Computed properties of Ba2InTaO6 (P4/mmm)

This crystal was derived from Ba2InVO6 (P4/mmm; itself made from BaSnO3 by substitution) by replacing V by Ta.

PBE: plane-wave DFT (VASP), gave the structure
PET-OMAD-S: machine-learned potential, relaxed for itself
r2SCAN: meta-GGA DFT (VASP), at the PBE geometry

Computing times, on virtual CPUs of a shared server
Method | k-points | One run
PBE (VASP) | 7×7×4 | 3 min on 1 CPU
r2SCAN (VASP) | 7×7×4 | 3.7 min on 2 CPUs
PET-OMAD-S | n/a | under 1 s on 1 CPU
One run is the wall time to compute the 10-atom cell from scratch, at fixed geometry with those k-points, plus any analysis of its bands, orbitals and charges, which differs between methods.

A machine-learned potential finds that this structure, once disturbed, distorts and gains at least 6 meV per atom.

The crystal is tetragonal (P4/mmm). Its primitive cell in POSCAR format:
Ba2InTaO6
1.0
4.1699 0 0
0 4.1699 0
0 0 8.5818
O Ta In Ba
6 1 1 2
Direct
0.5 0 0
0 0.5 0
0 0 0.2276
0.5 0 0.5
0 0.5 0.5
0 0 0.7724
0 0 0
0 0 0.5
0.5 0.5 0.2687
0.5 0.5 0.7313

Ta has 6 O at 1.95 to 2.08 Å; In has 6 O at 2.08 to 2.34 Å.

At 0 K, PET-OMAD-S finds it unstable, with imaginary vibration at the zone centre (down to 101i cm⁻¹).

Band gap (eV): PBE gives 0.81, r2SCAN gives 1.08
Formation energy (eV/atom): PBE gives −2.605
Volume per atom (Å³): PBE gives 14.92, PET-OMAD-S gives 14.30
Bulk modulus (GPa): PET-OMAD-S gives 145

In PBE the gap is indirect; the valence edge is mainly O p and In d; the conduction edge is mainly Ta d.